Relaxed structures: BN

In BN, every N atom was replaced by P, As or Sb. Each began in the structure of BN, and the atoms and the lattice relaxed within its symmetry.

BSb (P-6m2), relaxed in rev-vdW-DF2 (Quantum ESPRESSO) (doubtful):
{"group": "P-6m2", "cell": {"a": 3.726, "c": 7.666}, "sites": [["B", "1a", 0, 0, 0], ["B", "1d", "1/3", "2/3", 0.5], ["Sb", "1c", "1/3", "2/3", 0], ["Sb", "1f", "2/3", "1/3", 0.5]]}
